Relaxed structures: Bi4S3Te3

Biaxial strain was applied to Bi4S3Te3 in the (0001) plane. Positive strain is tensile. The atoms and the rest of the lattice relaxed, so that the only stress is the imposed one.

Bi4S3Te3 (R3m), relaxed in PBE+D3(BJ) (VASP):
{"group": "R3m", "cell": {"a": 4.187, "c": 57.68}, "sites": [["Bi", "3a", 0, 0, 0.1993], ["Bi", "3a", 0, 0, 0.2993], ["Bi", "3a", 0, 0, 0.6934], ["Bi", "3a", 0, 0, 0.8053], ["S", "3a", 0, 0, 0.5017], ["S", "3a", 0, 0, 0.609], ["S", "3a", 0, 0, 0.9961], ["Te", "3a", 0, 0, 0.1069], ["Te", "3a", 0, 0, 0.3917], ["Te", "3a", 0, 0, 0.8973]]}

Bi4S3Te3 (R3m), -0.5% biaxial strain in the (0001) plane, relaxed in PBE+D3(BJ) (VASP):
{"group": "Cm", "cell": {"a": 7.214, "b": 4.167, "c": 19.485, "beta": 97.11}, "sites": [["Bi", "2a", 0.1945, 0, 0.5841], ["Bi", "2a", 0.201, 0.5, 0.1021], ["Bi", "2a", 0.3005, 0.5, 0.4022], ["Bi", "2a", 0.3066, 0, 0.9196], ["S", "2a", 0.004, 0, 0.0117], ["S", "2a", 0.3913, 0, 0.1731], ["S", "2a", 0.4982, 0, 0.495], ["Te", "2a", 0.1026, 0, 0.3083], ["Te", "2a", 0.1083, 0.5, 0.8248], ["Te", "2a", 0.393, 0.5, 0.6793]]}

Bi4S3Te3 (R3m), +0.5% biaxial strain in the (0001) plane, relaxed in PBE+D3(BJ) (VASP):
{"group": "Cm", "cell": {"a": 7.287, "b": 4.209, "c": 19.272, "beta": 97.26}, "sites": [["Bi", "2a", 0.1946, 0, 0.5839], ["Bi", "2a", 0.201, 0.5, 0.1024], ["Bi", "2a", 0.3005, 0.5, 0.402], ["Bi", "2a", 0.3066, 0, 0.9198], ["S", "2a", 0.004, 0, 0.012], ["S", "2a", 0.3911, 0, 0.1729], ["S", "2a", 0.4982, 0, 0.4948], ["Te", "2a", 0.1025, 0, 0.308], ["Te", "2a", 0.1083, 0.5, 0.825], ["Te", "2a", 0.3931, 0.5, 0.6792]]}

Bi4S3Te3 (R3m), +1% biaxial strain in the (0001) plane, relaxed in PBE+D3(BJ) (VASP):
{"group": "Cm", "cell": {"a": 7.323, "b": 4.23, "c": 19.165, "beta": 97.34}, "sites": [["Bi", "2a", 0.1934, 0.5, 0.0801], ["Bi", "2a", 0.1995, 0, 0.5982], ["Bi", "2a", 0.2991, 0, 0.8974], ["Bi", "2a", 0.3054, 0.5, 0.4161], ["S", "2a", 0.0018, 0.5, 0.5052], ["S", "2a", 0.1089, 0.5, 0.8271], ["S", "2a", 0.496, 0.5, 0.9879], ["Te", "2a", 0.1069, 0, 0.3208], ["Te", "2a", 0.3917, 0, 0.1749], ["Te", "2a", 0.3975, 0.5, 0.6921]]}

Bi4S3Te3 (R3m), +1% biaxial strain in the (0001) plane, other dimensions held, relaxed in PBE+D3(BJ) (VASP):
{"group": "Cm", "cell": {"a": 7.323, "b": 4.23, "c": 19.369, "beta": 97.24}, "sites": [["Bi", "2a", 0.1931, 0.5, 0.0798], ["Bi", "2a", 0.1992, 0, 0.5974], ["Bi", "2a", 0.2993, 0, 0.8981], ["Bi", "2a", 0.3056, 0.5, 0.4164], ["S", "2a", 0.0018, 0.5, 0.5051], ["S", "2a", 0.1095, 0.5, 0.8284], ["S", "2a", 0.496, 0.5, 0.9883], ["Te", "2a", 0.1075, 0, 0.3219], ["Te", "2a", 0.3912, 0, 0.1739], ["Te", "2a", 0.3969, 0.5, 0.6906]]}
